Relaxed structures: MgCr2O4

Biaxial strain was applied to MgCr2O4 in the (001) plane. Positive strain is tensile. The atoms and the rest of the lattice relaxed, so that the only stress is the imposed one.

MgCr2O4 (I41/amd), +1% biaxial strain in the (001) plane, spin-polarized, relaxed in r2SCAN (VASP):
{"group": "I4_1/amd", "origin": 2, "cell": {"a": 5.985, "c": 8.149}, "sites": [["Cr", "8c", 0, 0, 0], ["Mg", "4b", 0, 0.25, 0.375], ["O", "16h", 0, 0.0268, 0.7555]]}

MgCr2O4 (I41/amd), +1% biaxial strain in the (001) plane, spin-polarized, relaxed in PBEsol (VASP):
{"group": "I4_1/amd", "origin": 2, "cell": {"a": 5.987, "c": 7.978}, "sites": [["Cr", "8c", 0, 0, 0], ["Mg", "4b", 0, 0.25, 0.375], ["O", "16h", 0, 0.0309, 0.7522]]}

MgCr2O4 (I41/amd), +2% biaxial strain in the (001) plane, spin-polarized, relaxed in r2SCAN (VASP):
{"group": "I4_1/amd", "origin": 2, "cell": {"a": 6.044, "c": 8.033}, "sites": [["Cr", "8c", 0, 0, 0], ["Mg", "4b", 0, 0.25, 0.375], ["O", "16h", 0, 0.0299, 0.7525]]}

MgCr2O4 (I41/amd), +2% biaxial strain in the (001) plane, spin-polarized, relaxed in PBEsol (VASP):
{"group": "I4_1/amd", "origin": 2, "cell": {"a": 6.046, "c": 7.83}, "sites": [["Cr", "8c", 0, 0, 0], ["Mg", "4b", 0, 0.25, 0.375], ["O", "16h", 0, 0.0344, 0.7482]]}

MgCr2O4 (I41/amd), +3% biaxial strain in the (001) plane, spin-polarized, relaxed in r2SCAN (VASP):
{"group": "I4_1/amd", "origin": 2, "cell": {"a": 6.103, "c": 7.908}, "sites": [["Cr", "8c", 0, 0, 0], ["Mg", "4b", 0, 0.25, 0.375], ["O", "16h", 0, 0.0329, 0.7492]]}

MgCr2O4 (I41/amd), +3% biaxial strain in the (001) plane, spin-polarized, relaxed in PBEsol (VASP):
{"group": "I4_1/amd", "origin": 2, "cell": {"a": 6.106, "c": 7.669}, "sites": [["Cr", "8c", 0, 0, 0], ["Mg", "4b", 0, 0.25, 0.375], ["O", "16h", 0, 0.038, 0.7436]]}

MgCr2O4 (I41/amd), +3% biaxial strain in the (001) plane, other dimensions held, spin-polarized, relaxed in r2SCAN (VASP):
{"group": "I4_1/amd", "origin": 2, "cell": {"a": 6.103, "c": 8.258}, "sites": [["Cr", "8c", 0, 0, 0], ["Mg", "4b", 0, 0.25, 0.375], ["O", "16h", 0, 0.029, 0.7563]]}

MgCr2O4 (I41/amd), +3% biaxial strain in the (001) plane, other dimensions held, spin-polarized, relaxed in PBEsol (VASP):
{"group": "I4_1/amd", "origin": 2, "cell": {"a": 6.106, "c": 8.109}, "sites": [["Cr", "8c", 0, 0, 0], ["Mg", "4b", 0, 0.25, 0.375], ["O", "16h", 0, 0.0326, 0.7537]]}
